Ta2Nb2As4Sb3P (Cm)

Ta2Nb2As4Sb3P was derived from TaNbAs2P2 (Cm; itself made from NbAs2 by substitution) by replacing 75% of the P by Sb in an ordered pattern.

PBEsol: plane-wave DFT (VASP), gave the structure
PET-OMat-S: machine-learned potential, relaxed for itself

Computing times, on virtual CPUs of a shared server
Method | k-points | One run
PBEsol (VASP) | 11×11×3 | 2.2 min on 12 CPUs
PET-OMat-S | n/a | under 1 s on 1 CPU
One run is the wall time to compute the 12-atom cell from scratch, at fixed geometry with those k-points, plus any analysis of its bands, orbitals and charges, which differs between methods.

The density of states is a broadened average over interpolated bands, and can be 20% or more from the value at the Fermi level itself. The formation energy's elemental references include orthorhombic P. A review of the runs doubts the density of states, as the average over energy may be far from the value at the Fermi level itself, and can even change the other way.

Formation energy (eV/atom): PBEsol gives −0.416, PET-OMat-S gives −0.313
Volume per atom (Å³): PBEsol gives 19.05, PET-OMat-S gives 19.86
Bulk modulus (GPa): PET-OMat-S gives 113
Density of states within 0.4 eV of E_F (states/eV per atom): PBEsol gives 0.19

It has no band gap in PBEsol, and the states at the Fermi level are mainly Ta d and Nb d.

At 0 K, PET-OMat-S finds no imaginary vibration in a supercell of 48 atoms. Its PBEsol energy of mixing from TaNbAs2P2 and TaNbAs2Sb2 in the Cm structure is +28 meV/atom.

data_Ta2Nb2As4Sb3P
_symmetry_space_group_name_H-M 'Cm'
_symmetry_Int_Tables_number 8
_cell_length_a 9.688
_cell_length_b 3.456
_cell_length_c 13.75
_cell_angle_alpha 90
_cell_angle_beta 96.81
_cell_angle_gamma 90
loop_
_atom_site_label
_atom_site_fract_x
_atom_site_fract_y
_atom_site_fract_z
P1 0.3774 0 0.2351
Sb1 0.8405 0 0.4353
Sb2 0.6507 0 0.0649
Sb3 0.634 0 0.7637
As1 0.1317 0 0.2645
As2 0.8916 0 0.7323
As3 0.3499 0 0.9541
As4 0.1421 0 0.5477
Nb1 0.9377 0 0.108
Nb2 0.5536 0 0.3937
Ta1 0.4396 0 0.5941
Ta2 0.0511 0 0.9066